Monoclinic LiHf3O6 from first principles

This crystal was modelled from LiTi3O6 (Cm) by replacing Ti by Hf.

The geometry is from r2SCAN (VASP, 520 eV cutoff) under symmetry constraints. Values from the machine-learned potential MACE-MPA-0 follow a separate relaxation.

Computing times, on virtual CPUs of a shared Intel Xeon server
Method | k-points | One run
r2SCAN (VASP) | 11×7×11 | 3 min on 8 CPUs
MS-B86bl (VASP) | 11×7×11 | 4.7 min on 4 CPUs
MACE-MPA-0 | n/a | under 1 s on 1 CPU
One run is the wall time to compute the 10-atom cell from scratch, at fixed geometry with those k-points, plus any analysis of its bands, orbitals and charges, which differs between methods.

A machine-learned potential finds that this structure, once disturbed, distorts and gains at least 19 meV per atom. The density of states is a broadened average over interpolated bands, and can be 20% or more from the value at the Fermi level itself.

The crystal is monoclinic, Cm (No. 8), with a = 14.965 Å, b = 3.146 Å, c = 5.141 Å, β = 91.3°. Its sites are Li 2a (0.0089, 0, 0.997); O 2a (0.0111, 0, 0.635), 2a (0.2219, 0, 0.138), 2a (0.3499, 0, 0.745), 2a (0.5542, 0, 0.224), 2a (0.6871, 0, 0.645), 2a (0.8903, 0, 0.212); Hf 2a (0.1314, 0, 0.427), 2a (0.4367, 0, 0.451), 2a (0.7827, 0, 0.936).

Method | Formation energy (eV/atom) | Volume per atom (Å³) | Bulk modulus (GPa) | Density of states at E_F (states/eV per atom)
r2SCAN | −3.448 | 12.10 | n/a | 0.30
MACE-MPA-0 | −3.356 | 12.44 | 158 | n/a

It has no band gap in r2SCAN, and the states at the Fermi level are mainly Hf d.

At 0 K, MACE-MPA-0 finds no imaginary vibration in a supercell of 80 atoms.